Relaxed structures: Y3Sc2InN6

In Y3Sc2InN6, one N atom in 12 (next to 2 Sc and 4 Y) was replaced by C, S or As. All runs used one cell of 24 atoms, in which the atoms and the lattice relaxed.

Y3Sc2InN6 (P2/m), relaxed in r2SCAN:
{"group": "P2/m", "cell": {"a": 4.75, "b": 4.722, "c": 7.526, "beta": 108.39}, "sites": [["In", "1d", 0.5, 0, 0], ["N", "1a", 0, 0, 0], ["N", "1e", 0.5, 0.5, 0], ["N", "2m", 0.3251, 0, 0.6507], ["N", "2n", 0.1659, 0.5, 0.3318], ["Sc", "2m", 0.1691, 0, 0.3386], ["Y", "1b", 0, 0.5, 0], ["Y", "2n", 0.3335, 0.5, 0.667]]}

Y3Sc2InN6 (P2/m), relaxed in r2SCAN+D3(BJ)-ATM:
{"group": "P2/m", "cell": {"a": 4.738, "b": 4.711, "c": 7.507, "beta": 108.4}, "sites": [["In", "1d", 0.5, 0, 0], ["N", "1a", 0, 0, 0], ["N", "1e", 0.5, 0.5, 0], ["N", "2m", 0.3252, 0, 0.6509], ["N", "2n", 0.1659, 0.5, 0.3318], ["Sc", "2m", 0.169, 0, 0.3383], ["Y", "1b", 0, 0.5, 0], ["Y", "2n", 0.3335, 0.5, 0.667]]}

C substituting for N (next to 2 Sc and 4 Y) in Y3Sc2InN6 (P2/m), 1 in 12, spin-polarized, relaxed in r2SCAN (doubtful: the k-mesh, or the interpolation on it, may be too coarse):
24
Lattice="4.7692 0.0031 4.7356 -4.7692 -0.0031 4.7356 2.3799 -7.1614 0" pbc="T T T"
N 4.763 -7.156 2.368
Y -0.029 -4.782 2.368
C 2.385 -4.783 2.368
N 0.001 -2.377 2.368
Y 2.401 -2.354 2.368
Y -0.006 -0.032 2.368
In -0.006 -7.153 4.733
In 4.763 -7.15 4.738
Sc -2.374 -4.737 4.744
N -0.023 -4.665 4.736
Sc 2.395 -4.734 4.728
N 4.746 -4.662 4.735
N -2.437 -2.486 4.731
N 2.332 -2.483 4.741
Sc 0.042 -2.426 4.739
Sc 4.811 -2.423 4.733
N -0.011 -0.025 4.742
N 4.759 -0.022 4.729
Y 0.034 -4.775 7.103
N 2.386 -4.783 7.103
N 0.01 -2.373 7.103
Y 2.391 -2.376 7.103
Y 0.006 -0.011 7.103
N 2.377 -0.002 7.103

C substituting for N (next to 2 Sc and 4 Y) in Y3Sc2InN6 (P2/m), 1 in 12, spin-polarized, relaxed in PBEsol:
24
Lattice="4.7319 0.0029 4.7036 -4.7319 -0.0029 4.7036 2.3616 -7.117 0" pbc="T T T"
N 4.726 -7.111 2.352
Y -0.028 -4.75 2.352
C 2.364 -4.757 2.352
N -0.001 -2.361 2.352
Y 2.375 -2.34 2.352
Y -0.006 -0.03 2.352
In -0.006 -7.105 4.701
In 4.726 -7.102 4.706
Sc -2.36 -4.702 4.71
Sc 2.372 -4.699 4.697
N -0.015 -4.626 4.704
N 4.717 -4.623 4.703
N -2.385 -2.485 4.699
N 2.347 -2.482 4.708
Sc 0.014 -2.41 4.707
Sc 4.746 -2.407 4.7
N -0.005 -0.034 4.711
N 4.727 -0.031 4.697
N 2.365 -4.756 7.055
Y 0.03 -4.745 7.055
N 0.007 -2.357 7.055
Y 2.367 -2.361 7.055
Y 0.005 -0.009 7.055
N 2.359 -0.001 7.055

C substituting for N (next to 2 Sc and 4 Y) in Y3Sc2InN6 (P2/m), 1 in 12, spin-polarized, relaxed in r2SCAN+D3(BJ)-ATM (doubtful: the k-mesh, or the interpolation on it, may be too coarse):
24
Lattice="4.7555 0.0031 4.7252 -4.7555 -0.0031 4.7252 2.3731 -7.1436 0" pbc="T T T"
N 4.749 -7.137 2.363
Y -0.03 -4.77 2.363
C 2.377 -4.771 2.363
N 0.001 -2.371 2.363
Y 2.392 -2.349 2.363
Y -0.006 -0.032 2.363
In -0.006 -7.136 4.723
In 4.749 -7.133 4.728
Sc -2.371 -4.727 4.733
N -0.017 -4.654 4.725
Sc 2.384 -4.724 4.718
N 4.738 -4.651 4.725
N -2.415 -2.478 4.72
N 2.34 -2.475 4.73
Sc 0.03 -2.419 4.728
Sc 4.785 -2.416 4.722
N -0.008 -0.024 4.732
N 4.747 -0.021 4.719
Y 0.032 -4.763 7.088
N 2.378 -4.771 7.088
N 0.009 -2.367 7.088
Y 2.382 -2.37 7.088
Y 0.005 -0.011 7.088
N 2.37 -0.001 7.088

S substituting for N (next to 2 Sc and 4 Y) in Y3Sc2InN6 (P2/m), 1 in 12, relaxed in r2SCAN:
24
Lattice="4.8421 -0.0053 4.735 -4.8421 0.0053 4.735 2.429 -7.3465 0" pbc="T T T"
Y -0.121 -4.869 2.367
S 2.426 -4.928 2.367
N -0.001 -2.462 2.367
Y 2.438 -2.3 2.367
Y -0.015 -0.17 2.367
Sc -2.386 -4.744 4.6
In 0.005 -7.234 4.728
In 4.847 -7.239 4.742
N -0.038 -4.771 4.736
N 4.804 -4.776 4.734
N -2.396 -2.655 4.725
N 2.446 -2.66 4.745
Sc 4.834 -2.498 4.718
N 0.002 -0.157 4.741
N 4.844 -0.163 4.729
Sc -0.008 -2.493 4.752
Sc 2.456 -4.749 4.87
N 0.018 -7.317 7.102
N 4.843 -7.342 7.102
Y 0.136 -4.882 7.102
N 2.43 -4.905 7.102
N 0.009 -2.437 7.102
Y 2.407 -2.373 7.102
Y 0.011 -0.039 7.102

S substituting for N (next to 2 Sc and 4 Y) in Y3Sc2InN6 (P2/m), 1 in 12, relaxed in PBEsol:
24
Lattice="4.8083 -0.0034 4.7038 -4.8083 0.0034 4.7038 2.4093 -7.2719 0" pbc="T T T"
S 2.408 -4.874 2.352
Y -0.119 -4.827 2.352
N -0.002 -2.438 2.352
Y 2.42 -2.279 2.352
Y -0.015 -0.161 2.352
Sc -2.384 -4.719 4.574
In 0.003 -7.177 4.697
In 4.811 -7.181 4.711
N -0.024 -4.712 4.705
N 4.784 -4.716 4.703
N -2.384 -2.621 4.696
N 2.424 -2.625 4.712
Sc -0.006 -2.475 4.719
Sc 4.802 -2.479 4.688
N 0.001 -0.126 4.709
N 4.809 -0.13 4.698
Sc 2.425 -4.722 4.834
N 4.808 -7.269 7.056
N 0.013 -7.241 7.056
N 2.41 -4.857 7.056
Y 0.129 -4.835 7.056
N 0.007 -2.409 7.056
Y 2.391 -2.359 7.056
Y 0.011 -0.034 7.056

S substituting for N (next to 2 Sc and 4 Y) in Y3Sc2InN6 (P2/m), 1 in 12, relaxed in r2SCAN+D3(BJ)-ATM:
24
Lattice="4.8284 -0.0041 4.7257 -4.8284 0.0041 4.7257 2.4203 -7.3114 0" pbc="T T T"
Y -0.122 -4.85 2.363
S 2.418 -4.902 2.363
N -0.002 -2.452 2.363
Y 2.431 -2.289 2.363
Y -0.015 -0.167 2.363
Sc -2.391 -4.735 4.592
In 0.003 -7.208 4.718
In 4.832 -7.212 4.733
N 4.802 -4.754 4.725
N -0.026 -4.75 4.727
N -2.396 -2.635 4.716
N 2.433 -2.639 4.735
Sc -0.005 -2.486 4.742
Sc 4.824 -2.49 4.709
N 0.002 -0.134 4.732
N 4.831 -0.138 4.72
Sc 2.437 -4.739 4.859
N 0.015 -7.282 7.089
N 4.828 -7.307 7.089
Y 0.133 -4.862 7.089
N 2.421 -4.883 7.089
N 0.008 -2.424 7.089
Y 2.401 -2.366 7.089
Y 0.011 -0.038 7.089

S substituting for N (next to 2 Sc and 4 Y) in Y3Sc2InN6 (P2/m), 1 in 12, relaxed in HSE06:
24
Lattice="4.8231 0.001 4.7254 -4.8231 -0.001 4.7254 2.41 -7.3068 0" pbc="T T T"
S 2.41 -4.901 2.363
Y -0.129 -4.845 2.363
N -0.005 -2.45 2.363
Y 2.429 -2.287 2.363
Y -0.016 -0.17 2.363
Sc -2.413 -4.741 4.593
In -0.003 -7.194 4.718
In 4.821 -7.193 4.732
N 0 -4.748 4.727
N 4.823 -4.747 4.724
N -2.414 -2.643 4.716
N 2.409 -2.642 4.735
Sc 0.001 -2.493 4.741
Sc 4.824 -2.492 4.71
N 0.001 -0.123 4.731
N 4.824 -0.122 4.72
Sc 2.41 -4.74 4.858
N 0.006 -7.282 7.088
N 4.816 -7.3 7.088
Y 0.127 -4.857 7.088
N 2.41 -4.883 7.088
N 0.004 -2.424 7.088
Y 2.396 -2.366 7.088
Y 0.012 -0.038 7.088

As substituting for N (next to 2 Sc and 4 Y) in Y3Sc2InN6 (P2/m), 1 in 12, relaxed in r2SCAN:
24
Lattice="4.9191 -0.0231 4.7348 -4.9071 0.0042 4.7224 2.4772 -7.4746 0.0178" pbc="T T T"
N -0.035 -2.518 2.346
Y 2.453 -2.343 2.327
As 2.462 -5.058 2.36
Y -0.156 -4.909 2.399
Y -0.031 -0.209 2.454
N -2.49 -0.013 2.538
Sc -2.601 -4.761 4.591
In -0.226 -7.235 4.742
N 5.025 -4.924 4.739
N 0.16 -4.85 4.733
N -2.324 -2.697 4.703
Sc 4.746 -2.511 4.726
N 0.376 -0.353 4.744
N 4.768 -0.278 4.707
In 4.991 -7.302 4.778
N 2.594 -2.731 4.768
Sc -0.028 -2.549 4.769
Sc 2.419 -4.785 4.873
N 0.064 -7.473 6.912
Y -0.007 -0.056 7.025
Y 0.144 -4.962 7.073
N 2.458 -5.036 7.102
N 0.009 -2.503 7.086
Y 2.414 -2.391 7.137

As substituting for N (next to 2 Sc and 4 Y) in Y3Sc2InN6 (P2/m), 1 in 12, relaxed in PBEsol:
24
Lattice="4.8769 -0.016 4.7046 -4.8671 -0.0002 4.6945 2.4481 -7.3876 0.0153" pbc="T T T"
As 2.434 -4.992 2.346
N -0.044 -2.494 2.336
Y 2.43 -2.309 2.327
Y -0.161 -4.864 2.38
Y -0.035 -0.203 2.417
N -2.467 -0.014 2.491
Sc -2.574 -4.727 4.563
In -0.184 -7.191 4.71
In 4.928 -7.232 4.738
N 0.155 -4.789 4.701
N 4.98 -4.84 4.71
N -2.324 -2.654 4.679
N 2.559 -2.681 4.731
Sc -0.041 -2.515 4.735
Sc 4.727 -2.49 4.695
N 0.316 -0.322 4.714
N 4.755 -0.259 4.679
Sc 2.389 -4.743 4.842
N 0.05 -7.38 6.902
Y 0.134 -4.901 7.031
N -0.002 -2.474 7.042
Y -0.007 -0.046 6.998
N 2.428 -4.971 7.057
Y 2.391 -2.37 7.082

As substituting for N (next to 2 Sc and 4 Y) in Y3Sc2InN6 (P2/m), 1 in 12, relaxed in r2SCAN+D3(BJ)-ATM:
24
Lattice="4.901 -0.0193 4.7271 -4.8903 0.0019 4.7161 2.464 -7.4306 0.0163" pbc="T T T"
N -0.038 -2.505 2.346
Y 2.443 -2.325 2.331
As 2.451 -5.021 2.357
Y -0.157 -4.89 2.395
Y -0.034 -0.204 2.439
N -2.48 -0.011 2.518
Sc -2.588 -4.744 4.586
In -0.204 -7.22 4.734
N 5.001 -4.891 4.731
N 0.151 -4.828 4.725
N -2.334 -2.668 4.698
Sc 4.744 -2.498 4.718
N 0.34 -0.329 4.736
N 4.765 -0.264 4.701
In 4.96 -7.271 4.765
N 2.576 -2.702 4.757
Sc -0.032 -2.529 4.759
Sc 2.409 -4.766 4.863
N 0.057 -7.425 6.918
Y -0.007 -0.052 7.023
N 2.446 -5 7.091
Y 0.14 -4.935 7.062
N 0.007 -2.486 7.073
Y 2.405 -2.381 7.12

As substituting for N (next to 2 Sc and 4 Y) in Y3Sc2InN6 (P2/m), 1 in 12, relaxed in HSE06:
24
Lattice="4.8958 -0.0244 4.7232 -4.8825 0.0039 4.7096 2.466 -7.4693 0.0194" pbc="T T T"
N -0.032 -2.513 2.345
Y 2.446 -2.343 2.318
As 2.45 -5.056 2.354
Y -0.153 -4.904 2.398
Y -0.026 -0.21 2.455
N -2.477 -0.012 2.541
Sc -2.577 -4.75 4.577
In -0.238 -7.211 4.731
N 0.131 -4.851 4.721
N 4.977 -4.93 4.728
N -2.332 -2.703 4.69
Sc 4.731 -2.509 4.714
N 0.385 -0.357 4.732
N 4.732 -0.283 4.695
In 4.97 -7.28 4.773
N 2.578 -2.745 4.758
Sc -0.008 -2.551 4.756
Sc 2.435 -4.785 4.862
N 0.066 -7.469 6.883
Y 0.151 -4.963 7.05
Y -0.005 -0.063 7.004
N 2.448 -5.035 7.085
N 0.013 -2.501 7.064
Y 2.408 -2.386 7.121
